Relaxed structures: MgCuO2

The crystal structure of MgCuO2 was changed from P21/m to Cmme or I41/amd. The composition was held, and the atoms and the lattice relaxed within each structure's symmetry.

MgCuO2 (I41/amd), relaxed in r2SCAN (VASP):
{"group": "I4_1/amd", "origin": 2, "cell": {"a": 4.013, "c": 9.433}, "sites": [["Cu", "4a", 0, 0.25, 0.875], ["Mg", "4b", 0, 0.25, 0.375], ["O", "8e", 0, 0.25, 0.1425]]}

MgCuO2 (I41/amd), relaxed in PBEsol (VASP):
{"group": "I4_1/amd", "origin": 2, "cell": {"a": 4.016, "c": 9.412}, "sites": [["Cu", "4a", 0, 0.25, 0.875], ["Mg", "4b", 0, 0.25, 0.375], ["O", "8e", 0, 0.25, 0.142]]}
